Relaxed structures: PtAuGa2

The amount of Si in PtAuGa2 was varied, by putting it in place of one Ga atom in cells of 36, 24 and 12 atoms. In each cell the atoms and the lattice relaxed.

PtAuGa2 (P-3m1), relaxed in PBEsol:
{"group": "P-3m1", "cell": {"a": 3.895, "c": 5.369}, "sites": [["Au", "1b", 0, 0, 0.5], ["Ga", "2d", "1/3", "2/3", 0.7721], ["Pt", "1a", 0, 0, 0]]}

PtAuGa2 (P-3m1), relaxed in r2SCAN+SOC:
{"group": "P-3m1", "cell": {"a": 3.909, "c": 5.379}, "sites": [["Au", "1b", 0, 0, 0.5], ["Ga", "2d", "1/3", "2/3", 0.7732], ["Pt", "1a", 0, 0, 0]]}

PtAuGa2 (P-3m1), relaxed in HSE06:
{"group": "P-3m1", "cell": {"a": 3.928, "c": 5.397}, "sites": [["Au", "1b", 0, 0, 0.5], ["Ga", "2d", "1/3", "2/3", 0.2246], ["Pt", "1a", 0, 0, 0]]}

PtAuGa2 (P-3m1), relaxed in HISS:
{"group": "P-3m1", "cell": {"a": 3.909, "c": 5.387}, "sites": [["Au", "1b", 0, 0, 0.5], ["Ga", "2d", "1/3", "2/3", 0.7756], ["Pt", "1a", 0, 0, 0]]}

Si substituting for Ga in PtAuGa2 (P-3m1), 5.56% Si, relaxed in r2SCAN:
{"group": "R3m", "cell": {"a": 11.728, "c": 16.163}, "sites": [["Au", "9b", 0.2126, 0.1063, 0.2778], ["Au", "9b", 0.2211, 0.4422, 0.611], ["Au", "9b", 0.2219, 0.4438, 0.2783], ["Ga", "3a", 0, 0, 0.519], ["Ga", "3a", 0, 0, 0.8536], ["Ga", "9b", 0.1057, 0.5528, 0.6957], ["Ga", "9b", 0.1066, 0.5533, 0.3731], ["Ga", "9b", 0.1104, 0.5552, 0.0385], ["Ga", "18c", 0.0039, 0.3351, 0.852], ["Pt", "9b", 0.2066, 0.1033, 0.1113], ["Pt", "9b", 0.2212, 0.4423, 0.1119], ["Pt", "9b", 0.2218, 0.1109, 0.7781], ["Si", "3a", 0, 0, 0.1884]]}

Si substituting for Ga in PtAuGa2 (P-3m1), 5.56% Si, relaxed in PBEsol:
{"group": "R3m", "cell": {"a": 11.674, "c": 16.081}, "sites": [["Au", "9b", 0.2118, 0.1059, 0.2778], ["Au", "9b", 0.2209, 0.4418, 0.611], ["Au", "9b", 0.222, 0.444, 0.2782], ["Ga", "3a", 0, 0, 0.5196], ["Ga", "3a", 0, 0, 0.855], ["Ga", "9b", 0.1056, 0.5528, 0.6951], ["Ga", "9b", 0.1068, 0.5534, 0.372], ["Ga", "9b", 0.1099, 0.555, 0.0381], ["Ga", "18c", 0.0039, 0.3351, 0.8528], ["Pt", "9b", 0.2067, 0.1033, 0.1112], ["Pt", "9b", 0.2211, 0.4422, 0.1118], ["Pt", "9b", 0.2213, 0.1107, 0.7782], ["Si", "3a", 0, 0, 0.1884]]}

Si substituting for Ga in PtAuGa2 (P-3m1), 5.56% Si, relaxed in r2SCAN+SOC:
{"group": "R3m", "cell": {"a": 11.717, "c": 16.103}, "sites": [["Au", "9b", 0.2124, 0.1062, 0.2778], ["Au", "9b", 0.221, 0.4421, 0.611], ["Au", "9b", 0.2219, 0.4438, 0.2782], ["Ga", "3a", 0, 0, 0.5192], ["Ga", "3a", 0, 0, 0.8545], ["Ga", "9b", 0.1058, 0.5529, 0.6955], ["Ga", "9b", 0.1069, 0.5535, 0.3723], ["Ga", "9b", 0.1102, 0.5551, 0.0383], ["Ga", "18c", 0.0037, 0.335, 0.8525], ["Pt", "9b", 0.2073, 0.1037, 0.1113], ["Pt", "9b", 0.2211, 0.4422, 0.1118], ["Pt", "9b", 0.2215, 0.1107, 0.7781], ["Si", "3a", 0, 0, 0.188]]}

Si substituting for Ga in PtAuGa2 (P-3m1), 5.56% Si, relaxed in HSE06:
{"group": "R3m", "cell": {"a": 11.754, "c": 16.183}, "sites": [["Au", "9b", 0.2137, 0.1068, 0.2779], ["Au", "9b", 0.2207, 0.4414, 0.6107], ["Au", "9b", 0.222, 0.444, 0.2784], ["Ga", "3a", 0, 0, 0.5179], ["Ga", "3a", 0, 0, 0.8515], ["Ga", "9b", 0.103, 0.5515, 0.3764], ["Ga", "9b", 0.1042, 0.5521, 0.6941], ["Ga", "9b", 0.1105, 0.5553, 0.039], ["Ga", "18c", 0.006, 0.3362, 0.8502], ["Pt", "9b", 0.1979, 0.0989, 0.1111], ["Pt", "9b", 0.221, 0.4421, 0.1121], ["Pt", "9b", 0.222, 0.4441, 0.4447], ["Si", "3a", 0, 0, 0.1957]]}

Si substituting for Ga in PtAuGa2 (P-3m1), 8.33% Si, relaxed in r2SCAN:
{"group": "P31m", "cell": {"a": 6.715, "c": 10.847}, "sites": [["Au", "3c", 0, 0.6604, 0.7507], ["Au", "3c", 0, 0.6756, 0.2492], ["Ga", "1a", 0, 0, 0.3947], ["Ga", "2b", "1/3", "2/3", 0.3816], ["Ga", "2b", "1/3", "2/3", 0.9058], ["Ga", "3c", 0, 0.33, 0.6141], ["Ga", "3c", 0, 0.3636, 0.1119], ["Pt", "3c", 0, 0.6619, 0.5001], ["Pt", "3c", 0, 0.7163, 0.9982], ["Si", "1a", 0, 0, 0.8582]]}

Si substituting for Ga in PtAuGa2 (P-3m1), 8.33% Si, relaxed in PBEsol:
{"group": "P31m", "cell": {"a": 6.668, "c": 10.789}, "sites": [["Au", "3c", 0, 0.6551, 0.7514], ["Au", "3c", 0, 0.6857, 0.249], ["Ga", "1a", 0, 0, 0.4007], ["Ga", "2b", "1/3", "2/3", 0.3774], ["Ga", "2b", "1/3", "2/3", 0.9067], ["Ga", "3c", 0, 0.3253, 0.6158], ["Ga", "3c", 0, 0.3714, 0.1118], ["Pt", "3c", 0, 0.6571, 0.5002], ["Pt", "3c", 0, 0.724, 0.9985], ["Si", "1a", 0, 0, 0.8509]]}

Si substituting for Ga in PtAuGa2 (P-3m1), 8.33% Si, relaxed in r2SCAN+SOC:
{"group": "P31m", "cell": {"a": 6.707, "c": 10.808}, "sites": [["Au", "3c", 0, 0.6605, 0.7508], ["Au", "3c", 0, 0.6765, 0.2492], ["Ga", "1a", 0, 0, 0.395], ["Ga", "2b", "1/3", "2/3", 0.3811], ["Ga", "2b", "1/3", "2/3", 0.9052], ["Ga", "3c", 0, 0.3299, 0.6148], ["Ga", "3c", 0, 0.3644, 0.1122], ["Pt", "3c", 0, 0.6616, 0.5], ["Pt", "3c", 0, 0.7172, 0.9984], ["Si", "1a", 0, 0, 0.8566]]}

Si substituting for Ga in PtAuGa2 (P-3m1), 8.33% Si, relaxed in HSE06:
{"group": "P31m", "cell": {"a": 6.715, "c": 10.839}, "sites": [["Au", "3c", 0, 0.6564, 0.7514], ["Au", "3c", 0, 0.6868, 0.2491], ["Ga", "1a", 0, 0, 0.4042], ["Ga", "2b", "1/3", "2/3", 0.3782], ["Ga", "2b", "1/3", "2/3", 0.9086], ["Ga", "3c", 0, 0.3247, 0.6143], ["Ga", "3c", 0, 0.3741, 0.1093], ["Pt", "3c", 0, 0.6561, 0.5003], ["Pt", "3c", 0, 0.725, 0.9987], ["Si", "1a", 0, 0, 0.8528]]}

Si substituting for Ga in PtAuGa2 (P-3m1), 16.7% Si, relaxed in r2SCAN:
{"group": "R3", "cell": {"a": 6.749, "c": 16.141}, "sites": [["Au", "9b", 0.002, 0.3214, 0.4996], ["Ga", "3a", 0, 0, 0.2568], ["Ga", "3a", 0, 0, 0.9265], ["Ga", "9b", 0.0017, 0.6755, 0.0762], ["Pt", "9b", 0.0165, 0.3465, 0.332], ["Si", "3a", 0, 0, 0.5933]]}

Si substituting for Ga in PtAuGa2 (P-3m1), 16.7% Si, relaxed in PBEsol:
{"group": "R3", "cell": {"a": 6.719, "c": 16.054}, "sites": [["Au", "9b", 0.0033, 0.3215, 0.4997], ["Ga", "3a", 0, 0, 0.2556], ["Ga", "3a", 0, 0, 0.9262], ["Ga", "9b", 0.0016, 0.6765, 0.0768], ["Pt", "9b", 0.0171, 0.3461, 0.3321], ["Si", "3a", 0, 0, 0.5926]]}

Si substituting for Ga in PtAuGa2 (P-3m1), 16.7% Si, relaxed in r2SCAN+SOC:
{"group": "R3", "cell": {"a": 6.742, "c": 16.089}, "sites": [["Au", "9b", 0.0142, 0.3454, 0.1671], ["Ga", "3a", 0, 0, 0.0738], ["Ga", "3a", 0, 0, 0.7436], ["Ga", "9b", 0.0088, 0.6682, 0.5901], ["Pt", "9b", 0.0034, 0.3204, 0.3347], ["Si", "3a", 0, 0, 0.4069]]}

Si substituting for Ga in PtAuGa2 (P-3m1), 16.7% Si, relaxed in HSE06:
{"group": "R3", "cell": {"a": 6.769, "c": 16.129}, "sites": [["Au", "9b", 0.0178, 0.3475, 0.8337], ["Ga", "3a", 0, 0, 0.4106], ["Ga", "3a", 0, 0, 0.7394], ["Ga", "9b", 0.0105, 0.6678, 0.2576], ["Pt", "9b", 0.0048, 0.3202, 0.0013], ["Si", "3a", 0, 0, 0.0721]]}

Si substituting for Ga in PtAuGa2 (P-3m1), 16.7% Si, relaxed in HISS:
{"group": "R3", "cell": {"a": 6.728, "c": 16.099}, "sites": [["Au", "9b", 0.0238, 0.3529, 0.1669], ["Ga", "3a", 0, 0, 0.0732], ["Ga", "3a", 0, 0, 0.7498], ["Ga", "9b", 0.0073, 0.6822, 0.9243], ["Pt", "9b", 0.0026, 0.3467, 0.0013], ["Si", "3a", 0, 0, 0.3994]]}
